Relaxed structures: Y2Sc2CSn2

Films of Y2Sc2CSn2 were cut with (001) or (100) faces. Each has the bulk's composition, and bare surfaces. Indices refer to the conventional cell of the ordered crystal (I4/mmm). The in-plane lattice was held at the bulk's, and all atoms relaxed.

Y2Sc2CSn2 (I4/mmm), relaxed in PBEsol (Quantum ESPRESSO):
{"group": "I4/mmm", "cell": {"a": 4.485, "c": 15.541}, "sites": [["C", "2a", 0, 0, 0], ["Sc", "4c", 0, 0.5, 0], ["Sn", "4e", 0, 0, 0.3645], ["Y", "4e", 0, 0, 0.1593]]}

The (001) surface of Y2Sc2CSn2 (I4/mmm), 15.5 Å film, relaxed in r2SCAN (VASP):
14
Lattice="4.5338 0 0 0 4.5338 0 0 0 25.7027" pbc="T T F"
Y 2.267 2.267 6.494
Sn 0 0 6.724
Sc 2.267 0 8.909
Sc 0 2.267 8.909
C 2.267 2.267 8.905
Sn 0 0 11.054
Y 2.267 2.267 11.419
Y 0 0 14.283
Sn 2.267 2.267 14.649
C 0 0 16.798
Sc 2.267 0 16.794
Sc 0 2.267 16.794
Sn 2.267 2.267 18.978
Y 0 0 19.209

The (001) surface of Y2Sc2CSn2 (I4/mmm), 15.5 Å film, relaxed in PBEsol (Quantum ESPRESSO):
14
Lattice="4.4846 0 0 0 4.4846 0 0 0 25.7027" pbc="T T F"
Y 2.242 2.242 6.562
Sn 0 0 6.81
Sc 2.242 0 8.954
Sc 0 2.242 8.954
C 2.242 2.242 8.955
Sn 0 0 11.068
Y 2.242 2.242 11.443
Y 0 0 14.26
Sn 2.242 2.242 14.635
C 0 0 16.747
Sc 2.242 0 16.749
Sc 0 2.242 16.749
Sn 2.242 2.242 18.893
Y 0 0 19.141

The (100) surface of Y2Sc2CSn2 (I4/mmm), 11.2 Å film, relaxed in r2SCAN (VASP):
35
Lattice="15.7345 0 0 0 4.5338 0 0 0 21.9629" pbc="T T F"
Sc 0 0 6.449
C 7.867 2.267 6.447
Sc 7.867 0 6.491
Sn 2.181 2.267 6.513
Sn 13.554 2.267 6.513
Y 5.342 2.267 6.627
Y 10.393 2.267 6.627
C 0 0 8.691
Y 2.482 0 8.699
Sn 5.749 0 8.713
Sn 9.986 0 8.713
Y 13.252 0 8.699
Sc 0 2.267 8.652
Sc 7.867 2.267 8.726
Sc 0 0 10.981
Sc 7.867 0 10.981
Sn 2.135 2.267 10.981
Y 5.344 2.267 10.981
C 7.867 2.267 10.981
Y 10.39 2.267 10.981
Sn 13.599 2.267 10.981
Sc 7.867 2.267 13.237
C 0 0 13.272
Y 2.482 0 13.264
Sn 5.749 0 13.25
Sn 9.986 0 13.25
Y 13.252 0 13.264
Sc 0 2.267 13.311
Y 5.342 2.267 15.336
Y 10.393 2.267 15.336
Sn 2.181 2.267 15.45
Sn 13.554 2.267 15.45
Sc 0 0 15.514
Sc 7.867 0 15.472
C 7.867 2.267 15.516

The (100) surface of Y2Sc2CSn2 (I4/mmm), 11.2 Å film, relaxed in PBEsol (Quantum ESPRESSO):
35
Lattice="15.5401 0 0 0 4.4846 0 0 0 21.9629" pbc="T T F"
Sc 0 0 6.503
Sc 7.77 0 6.523
C 7.77 2.242 6.501
Sn 2.141 2.242 6.567
Sn 13.399 2.242 6.567
Y 5.282 2.242 6.666
Y 10.258 2.242 6.666
C 0 0 8.715
Y 2.471 0 8.732
Sn 5.685 0 8.74
Sn 9.855 0 8.74
Y 13.069 0 8.732
Sc 0 2.242 8.688
Sc 7.77 2.242 8.747
Sc 0 0 10.981
Sc 7.77 0 10.981
Sn 2.094 2.242 10.981
Y 5.278 2.242 10.981
C 7.77 2.242 10.981
Y 10.263 2.242 10.981
Sn 13.447 2.242 10.981
C 0 0 13.248
Y 2.471 0 13.23
Sn 5.685 0 13.223
Sn 9.855 0 13.223
Y 13.069 0 13.23
Sc 7.77 2.242 13.216
Sc 0 2.242 13.275
Y 5.282 2.242 15.296
Y 10.258 2.242 15.296
Sc 7.77 0 15.44
Sn 2.141 2.242 15.396
Sn 13.399 2.242 15.396
Sc 0 0 15.46
C 7.77 2.242 15.461
